Relaxed structures: La6As2P3Te

In La6As2P3Te, every La atom was replaced by Y or Gd. Each began in the structure of La6As2P3Te, and the atoms and the lattice relaxed within its symmetry.

La6As2P3Te (C2/m), relaxed in r2SCAN (our DFT code):
{"group": "C2/m", "cell": {"a": 19.049, "b": 4.358, "c": 8.77, "beta": 103.5}, "sites": [["As", "4i", 0.1662, 0.5, 0.8324], ["La", "4i", 0.0012, 0.5, 0.2303], ["La", "4i", 0.1665, 0, 0.0857], ["La", "4i", 0.1739, 0, 0.5844], ["P", "2a", 0, 0, 0], ["P", "4i", 0.1652, 0.5, 0.3329], ["Te", "2c", 0, 0, 0.5]]}

La6As2P3Te (C2/m), relaxed in HSE06 (our DFT code):
{"group": "C2/m", "cell": {"a": 18.974, "b": 4.339, "c": 8.734, "beta": 103.52}, "sites": [["As", "4i", 0.1662, 0.5, 0.8323], ["La", "4i", 0.0013, 0.5, 0.2305], ["La", "4i", 0.1665, 0, 0.0858], ["La", "4i", 0.1739, 0, 0.5842], ["P", "2a", 0, 0, 0], ["P", "4i", 0.1652, 0.5, 0.333], ["Te", "2c", 0, 0, 0.5]]}

La6As2P3Te (C2/m), relaxed in optB88-vdW (CP2K):
{"group": "C2/m", "cell": {"a": 19.073, "b": 4.362, "c": 8.781, "beta": 103.51}, "sites": [["As", "4i", 0.1664, 0.5, 0.8325], ["La", "4i", 0.0013, 0.5, 0.2301], ["La", "4i", 0.1664, 0, 0.086], ["La", "4i", 0.174, 0, 0.5841], ["P", "2a", 0, 0, 0], ["P", "4i", 0.1651, 0.5, 0.3329], ["Te", "2c", 0, 0, 0.5]]}

Y6As2P3Te (C2/m), relaxed in r2SCAN (our DFT code):
{"group": "C2/m", "cell": {"a": 17.904, "b": 4.095, "c": 8.243, "beta": 103.52}, "sites": [["As", "4i", 0.1664, 0.5, 0.8326], ["P", "2a", 0, 0, 0], ["P", "4i", 0.1648, 0.5, 0.3328], ["Te", "2c", 0, 0, 0.5], ["Y", "4i", 0.0011, 0.5, 0.2276], ["Y", "4i", 0.1666, 0, 0.0862], ["Y", "4i", 0.1752, 0, 0.5847]]}

Y6As2P3Te (C2/m), relaxed in HSE06 (our DFT code):
{"group": "C2/m", "cell": {"a": 17.85, "b": 4.082, "c": 8.218, "beta": 103.55}, "sites": [["As", "4i", 0.1663, 0.5, 0.8324], ["P", "2a", 0, 0, 0], ["P", "4i", 0.1647, 0.5, 0.3329], ["Te", "2c", 0, 0, 0.5], ["Y", "4i", 0.0012, 0.5, 0.2278], ["Y", "4i", 0.1665, 0, 0.0864], ["Y", "4i", 0.1752, 0, 0.5845]]}

Y6As2P3Te (C2/m), relaxed in optB88-vdW (CP2K):
{"group": "C2/m", "cell": {"a": 17.897, "b": 4.092, "c": 8.24, "beta": 103.55}, "sites": [["As", "4i", 0.1664, 0.5, 0.8326], ["P", "2a", 0, 0, 0], ["P", "4i", 0.1647, 0.5, 0.3328], ["Te", "2c", 0, 0, 0.5], ["Y", "4i", 0.0013, 0.5, 0.2272], ["Y", "4i", 0.1664, 0, 0.0868], ["Y", "4i", 0.1754, 0, 0.5841]]}

Gd6As2P3Te (C2/m), spin-polarized, relaxed in r2SCAN (our DFT code):
{"group": "C2/m", "cell": {"a": 18.094, "b": 4.136, "c": 8.333, "beta": 103.5}, "sites": [["As", "4i", 0.1664, 0.5, 0.8326], ["Gd", "4i", 0.0012, 0.5, 0.2281], ["Gd", "4i", 0.1666, 0, 0.0862], ["Gd", "4i", 0.1749, 0, 0.5845], ["P", "2a", 0, 0, 0], ["P", "4i", 0.1648, 0.5, 0.3328], ["Te", "2c", 0, 0, 0.5]]}

Gd6As2P3Te (C2/m), spin-polarized, relaxed in HSE06 (our DFT code):
{"group": "C2/m", "cell": {"a": 18.082, "b": 4.133, "c": 8.327, "beta": 103.5}, "sites": [["As", "4i", 0.1663, 0.5, 0.8324], ["Gd", "4i", 0.0012, 0.5, 0.2282], ["Gd", "4i", 0.1666, 0, 0.0864], ["Gd", "4i", 0.175, 0, 0.5844], ["P", "2a", 0, 0, 0], ["P", "4i", 0.1648, 0.5, 0.3329], ["Te", "2c", 0, 0, 0.5]]}

Y6As2P3Te (C2/m), held on the lattice of La6As2P3Te, relaxed in PBEsol (our DFT code):
{"group": "C2/m", "cell": {"a": 18.775, "b": 4.294, "c": 8.641, "beta": 103.53}, "sites": [["As", "4i", 0.1666, 0.5, 0.8331], ["P", "2a", 0, 0, 0], ["P", "4i", 0.1661, 0.5, 0.3324], ["Te", "2c", 0, 0, 0.5], ["Y", "4i", 0.0021, 0.5, 0.2244], ["Y", "4i", 0.168, 0, 0.0862], ["Y", "4i", 0.1768, 0, 0.5861]]}

Y6As2P3Te (C2/m), held on the lattice of La6As2P3Te, relaxed in r2SCAN (our DFT code):
{"group": "C2/m", "cell": {"a": 19.049, "b": 4.358, "c": 8.77, "beta": 103.5}, "sites": [["As", "4i", 0.1668, 0.5, 0.8334], ["P", "2a", 0, 0, 0], ["P", "4i", 0.1666, 0.5, 0.3324], ["Te", "2c", 0, 0, 0.5], ["Y", "4i", 0.0022, 0.5, 0.2234], ["Y", "4i", 0.1688, 0, 0.0857], ["Y", "4i", 0.1774, 0, 0.5875]]}

Y6As2P3Te (C2/m), held on the lattice of La6As2P3Te, relaxed in HSE06 (our DFT code):
{"group": "C2/m", "cell": {"a": 18.975, "b": 4.34, "c": 8.735, "beta": 103.52}, "sites": [["As", "4i", 0.1666, 0.5, 0.833], ["P", "2a", 0, 0, 0], ["P", "4i", 0.1664, 0.5, 0.3325], ["Te", "2c", 0, 0, 0.5], ["Y", "4i", 0.0022, 0.5, 0.2236], ["Y", "4i", 0.1686, 0, 0.0859], ["Y", "4i", 0.1773, 0, 0.587]]}
